Relaxed structures: In4PAsSb2

In In4PAsSb2, one Sb atom in 8 was replaced by Ge or Sn. All runs used one cell of 32 atoms, in which the atoms and the lattice relaxed.

In4PAsSb2 (P-4m2), relaxed in HISS:
{"group": "P-4m2", "cell": {"a": 4.403, "c": 12.491}, "sites": [["As", "1c", 0.5, 0.5, 0.5], ["In", "2g", 0, 0.5, 0.3812], ["In", "2g", 0, 0.5, 0.8891], ["P", "1b", 0.5, 0.5, 0], ["Sb", "2e", 0, 0, 0.2461]]}

In4PAsSb2 (P-4m2), relaxed in HSE06:
{"group": "P-4m2", "cell": {"a": 4.434, "c": 12.55}, "sites": [["As", "1c", 0.5, 0.5, 0.5], ["In", "2g", 0, 0.5, 0.381], ["In", "2g", 0, 0.5, 0.889], ["P", "1b", 0.5, 0.5, 0], ["Sb", "2e", 0, 0, 0.246]]}

Ge substituting for Sb in In4PAsSb2 (P-4m2), 1 in 8, relaxed in r2SCAN:
32
Lattice="0 8.8043 0 -8.8124 0 0 4.4062 4.4021 12.6107" pbc="T T T"
In -6.606 4.402 1.387
In -2.207 4.402 1.387
In -6.598 8.804 1.363
In -2.215 8.804 1.363
Sb -4.406 4.402 3.125
Sb 0 4.402 3.105
Sb -4.406 8.804 3.101
Sb 0 8.804 3.082
In -4.406 2.188 4.84
In 0 2.197 4.82
In -4.406 6.616 4.84
In 0 6.607 4.82
As -2.195 6.628 6.331
As 2.195 6.628 6.331
As -2.195 10.98 6.331
As 2.195 10.98 6.331
In -2.186 4.402 7.8
In 2.186 4.402 7.8
In -2.065 8.804 7.897
In 2.065 8.804 7.897
Sb -4.406 4.402 9.504
Sb 0 4.402 9.529
Sb -4.406 8.804 9.476
Ge 0 8.804 9.511
In 0 6.734 11.13
In 0 10.874 11.13
In -4.406 6.621 11.211
In -4.406 10.988 11.211
P -2.186 6.612 12.585
P 2.186 6.612 12.585
P -2.186 10.997 12.585
P 2.186 10.997 12.585

Ge substituting for Sb in In4PAsSb2 (P-4m2), 1 in 8, relaxed in PBEsol:
32
Lattice="0 8.7655 0 -8.773 0 0 4.3865 4.3828 12.5421" pbc="T T T"
In -6.576 4.383 1.374
In -2.197 4.383 1.374
In -6.571 8.766 1.352
In -2.203 8.766 1.352
Sb -4.387 4.383 3.105
Sb 0 4.383 3.085
Sb -4.387 8.766 3.081
Sb 0 8.766 3.065
In -4.387 2.179 4.811
In 0 2.188 4.794
In -4.387 6.586 4.811
In 0 6.577 4.794
As -2.187 6.6 6.297
As 2.187 6.6 6.297
As -2.187 10.931 6.297
As 2.187 10.931 6.297
In -2.176 4.383 7.757
In 2.176 4.383 7.757
In -2.055 8.766 7.854
In 2.055 8.766 7.854
Sb -4.387 8.766 9.422
Sb -4.387 4.383 9.455
Sb 0 4.383 9.482
Ge 0 8.766 9.466
In 0 6.701 11.075
In 0 10.83 11.075
In -4.387 6.594 11.155
In -4.387 10.937 11.155
P -2.176 6.581 12.516
P 2.176 6.581 12.516
P -2.176 10.95 12.516
P 2.176 10.95 12.516

Ge substituting for Sb in In4PAsSb2 (P-4m2), 1 in 8, relaxed in HSE06:
32
Lattice="0 8.7744 0 -8.8084 0 0 4.4042 4.3872 12.6384" pbc="T T T"
In -6.606 4.387 1.4
In -2.203 4.387 1.4
In -6.596 8.774 1.377
In -2.212 8.774 1.377
Sb -4.404 4.387 3.126
Sb 0 4.387 3.114
Sb -4.404 8.774 3.106
Sb 0 8.774 3.092
In -4.404 2.183 4.841
In 0 2.189 4.828
In -4.404 6.591 4.841
In 0 6.585 4.828
As -2.197 6.603 6.338
As 2.197 6.603 6.338
As -2.197 10.946 6.338
As 2.197 10.946 6.338
In -2.195 4.387 7.815
In 2.195 4.387 7.815
In -2.084 8.774 7.904
In 2.084 8.774 7.904
Sb -4.404 4.387 9.526
Sb 0 4.387 9.536
Sb -4.404 8.774 9.501
Ge 0 8.774 9.505
In -4.404 6.597 11.233
In 0 6.71 11.182
In 0 10.839 11.182
In -4.404 10.952 11.233
P -2.19 6.59 12.618
P 2.19 6.59 12.618
P -2.19 10.959 12.618
P 2.19 10.959 12.618

Sn substituting for Sb in In4PAsSb2 (P-4m2), 1 in 8, spin-polarized, relaxed in r2SCAN:
32
Lattice="0 8.8317 0 -8.8274 0 0 4.4137 4.4158 12.7326" pbc="T T T"
P -6.632 2.195 0.013
P -2.195 2.195 0.013
P -6.632 6.637 0.013
P -2.195 6.637 0.013
In -6.634 4.416 1.399
In -2.193 4.416 1.399
In -6.638 8.832 1.432
In -2.19 8.832 1.432
Sb -4.414 4.416 3.097
Sb 0 4.416 3.136
Sb -4.414 8.832 3.132
Sb 0 8.832 3.172
In -4.414 2.223 4.829
In -4.414 6.608 4.829
In 0 2.221 4.869
In 0 6.611 4.869
As -6.605 2.22 6.355
As -2.222 2.22 6.355
As -6.605 6.612 6.355
As -2.222 6.612 6.355
In -2.174 8.832 7.838
In 2.174 8.832 7.838
In -2.208 4.416 7.881
In 2.208 4.416 7.881
Sb -4.414 4.416 9.6
Sb 0 4.416 9.608
Sb -4.414 8.832 9.589
Sn 0 8.832 9.598
In -4.414 6.622 11.321
In -4.414 11.041 11.321
In 0 6.657 11.357
In 0 11.006 11.357

Sn substituting for Sb in In4PAsSb2 (P-4m2), 1 in 8, spin-polarized, relaxed in PBEsol:
32
Lattice="0 8.7836 0 -8.7838 0 0 4.3919 4.3918 12.6663" pbc="T T T"
P -6.6 2.182 0.011
P -2.184 2.182 0.011
P -6.6 6.601 0.011
P -2.184 6.601 0.011
In -6.603 4.392 1.386
In -2.181 4.392 1.386
In -6.606 8.784 1.422
In -2.178 8.784 1.422
Sb -4.392 4.392 3.074
Sb 0 4.392 3.117
Sb -4.392 8.784 3.113
Sb 0 8.784 3.156
In -4.392 2.213 4.802
In 0 2.209 4.846
In -4.392 6.571 4.802
In 0 6.574 4.846
As -6.571 2.208 6.323
As -2.213 2.208 6.323
As -6.571 6.576 6.323
As -2.213 6.576 6.323
In -2.196 4.392 7.844
In 2.196 4.392 7.844
In -2.164 8.784 7.8
In 2.164 8.784 7.8
Sb -4.392 8.784 9.539
Sn 0 8.784 9.547
Sb -4.392 4.392 9.552
Sb 0 4.392 9.562
In -4.392 6.588 11.263
In 0 6.622 11.302
In 0 10.945 11.302
In -4.392 10.979 11.263
